Relaxed structures: InAuPdSn

Films of InAuPdSn with (11-20) faces were cut to different thicknesses. Each has the bulk's composition, and bare surfaces. The in-plane lattice was held at the bulk's, and all atoms relaxed.

InAuPdSn (P3m1), relaxed in PBEsol (GPAW):
{"group": "P3m1", "cell": {"a": 4.169, "c": 5.522}, "sites": [["Au", "1a", 0, 0, 0.4985], ["In", "1b", "1/3", "2/3", 0.2357], ["Pd", "1a", 0, 0, 0.9976], ["Sn", "1c", "2/3", "1/3", 0.7682]]}

The (11-20) surface of InAuPdSn (P3m1), 4.2 Å film, relaxed in PBEsol (GPAW):
8
Lattice="5.5219 0 0 0 7.2203 0 0 0 15.0933" pbc="T T F"
In 4.255 1.804 6.001
Sn 1.276 5.416 6.083
Au 2.769 0 7.548
Pd 5.505 0 7.548
Au 2.769 3.61 7.545
Pd 5.505 3.61 7.545
Sn 1.276 1.806 9.01
In 4.255 5.414 9.093

The (11-20) surface of InAuPdSn (P3m1), 6.3 Å film, relaxed in PBEsol (GPAW):
12
Lattice="5.5219 0 0 0 7.2203 0 0 0 17.1866" pbc="T T F"
Sn 1.28 5.955 6.537
In 4.192 1.267 6.56
Pd 0.018 3.611 6.572
Au 2.787 3.633 6.6
Sn 1.249 2.393 8.593
In 4.286 4.832 8.593
Pd 0.005 7.213 8.593
Au 2.754 7.173 8.593
In 4.192 1.267 10.627
Pd 0.018 3.611 10.615
Au 2.787 3.633 10.586
Sn 1.28 5.955 10.649

The (11-20) surface of InAuPdSn (P3m1), 8.4 Å film, relaxed in PBEsol (GPAW):
16
Lattice="5.5219 0 0 0 7.2203 0 0 0 19.2798" pbc="T T F"
Sn 1.301 5.964 6.445
In 4.204 1.32 6.611
Pd 0.004 3.667 6.639
Au 2.77 3.668 6.627
Pd 0.02 7.16 8.506
Sn 1.26 2.376 8.619
Au 2.761 7.15 8.555
In 4.246 4.795 8.701
In 4.246 1.185 10.579
Au 2.761 3.54 10.725
Sn 1.26 5.986 10.66
Pd 0.02 3.55 10.774
Pd 0.004 0.057 12.641
Au 2.77 0.058 12.653
In 4.204 4.93 12.669
Sn 1.301 2.354 12.835
